Relaxed structures: GeSi7

In GeSi7, every Ge atom was replaced by C or Sn. Each began in the structure of GeSi7, and the atoms and the lattice relaxed within its symmetry.

GeSi7 (R3m), relaxed in PBEsol (VASP):
{"group": "R3m", "cell": {"a": 3.862, "c": 37.828}, "sites": [["Ge", "3a", 0, 0, 0.8125], ["Si", "3a", 0, 0, 0.0619], ["Si", "3a", 0, 0, 0.124], ["Si", "3a", 0, 0, 0.3125], ["Si", "3a", 0, 0, 0.3748], ["Si", "3a", 0, 0, 0.563], ["Si", "3a", 0, 0, 0.6253], ["Si", "3a", 0, 0, 0.8759]]}

CSi7 (R3m), relaxed in PBEsol (VASP):
{"group": "R3m", "cell": {"a": 3.656, "c": 36.376}, "sites": [["C", "3a", 0, 0, 0.1862], ["Si", "3a", 0, 0, 0.1337], ["Si", "3a", 0, 0, 0.378], ["Si", "3a", 0, 0, 0.4422], ["Si", "3a", 0, 0, 0.6228], ["Si", "3a", 0, 0, 0.6872], ["Si", "3a", 0, 0, 0.8677], ["Si", "3a", 0, 0, 0.9321]]}

SnSi7 (R3m), relaxed in PBEsol (VASP):
{"group": "R3m", "cell": {"a": 3.932, "c": 38.741}, "sites": [["Si", "3a", 0, 0, 0.12], ["Si", "3a", 0, 0, 0.3734], ["Si", "3a", 0, 0, 0.4343], ["Si", "3a", 0, 0, 0.6267], ["Si", "3a", 0, 0, 0.6875], ["Si", "3a", 0, 0, 0.8805], ["Si", "3a", 0, 0, 0.9408], ["Sn", "3a", 0, 0, 0.1868]]}

SnSi7 (R3m), held on the lattice of GeSi7, relaxed in PBEsol (VASP):
{"group": "R3m", "cell": {"a": 3.863, "c": 37.807}, "sites": [["Si", "3a", 0, 0, 0.0587], ["Si", "3a", 0, 0, 0.1192], ["Si", "3a", 0, 0, 0.3122], ["Si", "3a", 0, 0, 0.3733], ["Si", "3a", 0, 0, 0.5657], ["Si", "3a", 0, 0, 0.6268], ["Si", "3a", 0, 0, 0.8804], ["Sn", "3a", 0, 0, 0.8137]]}
